Relaxed structures: TaW3Si8

In TaW3Si8, one Si atom in 24 (next to 5 Si, 1 Ta and 4 W) was replaced by Al or Sn. All runs used one cell of 36 atoms, in which the atoms and the lattice relaxed.

Al substituting for Si (next to 5 Si, 1 Ta and 4 W) in TaW3Si8 (Cmmm), 1 in 24, relaxed in PBEsol (VASP):
36
Lattice="3.9628 6.8342 0.0002 3.9628 -6.8342 0.0002 -0.0005 0 -9.0957" pbc="T T T"
W 3.963 -2.275 -9.087
Si 6.602 -2.275 -9.092
Si 2.639 -0.003 -9.093
W 3.939 2.278 -9.057
W 3.963 6.831 -9.087
W 3.958 -4.556 -6.839
Si 2.64 -2.276 -6.833
Si 5.28 -2.276 -6.833
Si 1.317 -0.002 -6.834
W 3.962 -0.004 -6.838
Si 6.602 -0.002 -6.832
Si 2.637 2.278 -6.836
Si 5.285 2.278 -6.835
W 3.962 4.56 -6.838
Ta 3.963 -2.273 -4.556
Ta 3.943 2.278 -4.585
Ta 3.963 6.829 -4.556
Si 2.644 -4.556 -4.545
Si 6.599 -2.278 -4.549
Si 2.636 0 -4.55
Si 5.282 0.018 -4.529
Si 1.322 2.278 -4.545
Si 5.282 4.538 -4.529
W 4.005 -4.556 -2.256
Si 2.649 -2.281 -2.265
Si 5.286 -2.281 -2.264
Si 1.323 0.002 -2.264
W 3.94 -0.035 -2.256
Si 6.612 0.003 -2.265
Si 2.683 2.278 -2.265
Al 5.306 2.278 -2.26
W 3.94 4.591 -2.256
Si 2.654 -4.556 -0.005
Si 5.276 0.015 -0.014
Si 1.321 2.278 -0.002
Si 5.276 4.541 -0.014

Sn substituting for Si (next to 5 Si, 1 Ta and 4 W) in TaW3Si8 (Cmmm), 1 in 24, relaxed in PBEsol (VASP):
36
Lattice="3.9749 6.8682 0.0006 3.9749 -6.8682 0.0006 -0.0013 0 -9.1469" pbc="T T T"
Si 2.693 -4.579 -9.077
W 3.97 -2.289 -9.138
Si 6.621 -2.287 -9.135
Si 2.646 -0.002 -9.135
Si 5.285 0.002 -9.144
W 7.945 0 -9.138
Si 1.325 2.289 -9.142
W 3.937 2.289 -9.085
Si 5.285 4.577 -9.144
W 3.979 -4.579 -6.883
Si 2.651 -2.281 -6.869
Si 5.29 -2.287 -6.868
Si 1.315 -0.002 -6.868
W 3.971 -0.006 -6.883
Si 6.626 -0.008 -6.869
Si 2.636 2.289 -6.873
Si 5.285 2.289 -6.875
W 3.971 4.584 -6.883
Si 2.682 -4.579 -4.66
Si 5.298 -4.579 -4.574
Ta 3.971 -2.289 -4.578
Si 6.62 -2.288 -4.581
Si 2.645 -0.002 -4.581
Si 5.29 0.003 -4.572
Ta 7.946 -0.001 -4.578
Ta 3.944 2.289 -4.633
Si 5.29 4.576 -4.572
W 4.055 -4.579 -2.26
Si 5.297 -2.293 -2.276
Si 2.685 -2.228 -2.276
Si 6.66 -0.062 -2.275
Si 1.322 0.004 -2.276
W 3.943 -0.048 -2.258
Si 2.632 2.289 -2.281
Sn 5.341 2.289 -2.285
W 3.943 4.627 -2.258
